Relaxed structures: AgAu

In AgAu, one Ag atom in 16 was replaced by Cu, Cd or In. All runs used one cell of 32 atoms, in which the atoms and the lattice relaxed.

AgAu (R-3m), relaxed in r2SCAN+D4 (VASP):
{"group": "R-3m", "cell": {"a": 2.899, "c": 14.187}, "sites": [["Ag", "3a", 0, 0, 0], ["Au", "3b", 0, 0, 0.5]]}

Cu substituting for Ag in AgAu (R-3m), 1 in 16, relaxed in PBEsol (VASP):
{"group": "R-3m", "cell": {"a": 11.477, "c": 14.028}, "sites": [["Ag", "9e", 0, 0.5, 0], ["Ag", "18f", 0, 0.2476, 0], ["Ag", "18h", 0.0834, 0.1667, 0.6673], ["Au", "3b", 0, 0, 0.5], ["Au", "9d", 0, 0.5, 0.5], ["Au", "18g", 0, 0.2505, 0.5], ["Au", "18h", 0.0822, 0.1645, 0.1637], ["Cu", "3a", 0, 0, 0]]}

Cd substituting for Ag in AgAu (R-3m), 1 in 16, relaxed in PBEsol (VASP):
{"group": "R-3m", "cell": {"a": 11.522, "c": 14.098}, "sites": [["Ag", "9e", 0, 0.5, 0], ["Ag", "18f", 0, 0.2515, 0], ["Ag", "18h", 0.0832, 0.1664, 0.6667], ["Au", "3b", 0, 0, 0.5], ["Au", "9d", 0, 0.5, 0.5], ["Au", "18g", 0, 0.2494, 0.5], ["Au", "18h", 0.0839, 0.1677, 0.1673], ["Cd", "3a", 0, 0, 0]]}

In substituting for Ag in AgAu (R-3m), 1 in 16, relaxed in PBEsol (VASP):
{"group": "R-3m", "cell": {"a": 11.539, "c": 14.09}, "sites": [["Ag", "9e", 0, 0.5, 0], ["Ag", "18f", 0, 0.2522, 0], ["Ag", "18h", 0.0831, 0.1662, 0.6667], ["Au", "3b", 0, 0, 0.5], ["Au", "9d", 0, 0.5, 0.5], ["Au", "18g", 0, 0.2492, 0.5], ["Au", "18h", 0.0842, 0.1683, 0.1674], ["In", "3a", 0, 0, 0]]}

In substituting for Ag in AgAu (R-3m), 1 in 16, relaxed in r2SCAN+D4 (VASP):
{"group": "R-3m", "cell": {"a": 11.64, "c": 14.182}, "sites": [["Ag", "9e", 0, 0.5, 0], ["Ag", "18f", 0, 0.2521, 0], ["Ag", "18h", 0.0831, 0.1662, 0.6669], ["Au", "3b", 0, 0, 0.5], ["Au", "9d", 0, 0.5, 0.5], ["Au", "18g", 0, 0.2492, 0.5], ["Au", "18h", 0.0842, 0.1684, 0.1671], ["In", "3a", 0, 0, 0]]}
